AgAu3C4N4S4 (Pm)

AgAu3C4N4S4 was built from AgCNS (Pnnm) by replacing 75% of the Ag by Au in an ordered pattern.

Method
The geometry is from PBEsol (our DFT code, 420 eV cutoff) under symmetry constraints. Single-point runs followed with the hybrid HSE06 (Quantum ESPRESSO).

Computing times, on virtual CPUs of a shared AMD EPYC server
Method | k-points | One run
PBEsol (our DFT code) | 4×2×6 | 43 s on 1 CPU
r2SCAN (our DFT code) | 4×2×6 | 53 s on 1 CPU
HSE06 (Quantum ESPRESSO) | 2×1×4 | not given
One run is the wall time to compute the 16-atom cell from scratch, at fixed geometry with those k-points, plus any analysis of its bands, orbitals and charges, which differs between methods.

A machine-learned potential finds that this structure, once disturbed, distorts and gains at least 93 meV per atom. The formation energy's elemental references include diamond-cubic C and the S8 molecule.

Structure
Monoclinic, Pm (No. 6), with a = 7.650 Å, b = 3.782 Å, c = 10.511 Å, β = 90.7°
C 1a (0.624, 0, 0.8551), 1a (0.377, 0, 0.1444), 1b (0.120, 1/2, 0.6451), 1b (0.876, 1/2, 0.3560)
N 1a (0.704, 0, 0.9510), 1a (0.293, 0, 0.0505), 1b (0.202, 1/2, 0.5514), 1b (0.791, 1/2, 0.4482)
S 1a (0.507, 0, 0.7220), 1a (0.503, 0, 0.2728), 1b (0.001, 1/2, 0.7751), 1b (0.997, 1/2, 0.2270)
Au 1a (0.863, 0, 0.1041), 1a (0.132, 0, 0.8982), 1b (0.642, 1/2, 0.6033)
Ag 1b (0.368, 1/2, 0.3955)

Stability
At 0 K, PBEsol finds it unstable, with imaginary vibration at the zone centre (down to 123i cm⁻¹). In PBEsol it is unstable against its elements.

Properties
Band gap (eV): PBEsol gives 1.25, HSE06 gives 2.22
Formation energy (eV/atom): PBEsol gives 0.402
Volume per atom (Å³): PBEsol gives 19.00
Harmonic-mean electron mass (m_e): PBEsol gives 0.787

In PBEsol the gap is nearly direct; the valence edge is mainly S p and Au d. The machine-learned potential PET-OMAD-S+D3(BJ) disagrees on the volume per atom, giving 17.37 Å³. The hybrid HSE06 in our DFT code has no result, as its relaxation didn't settle in 14 steps.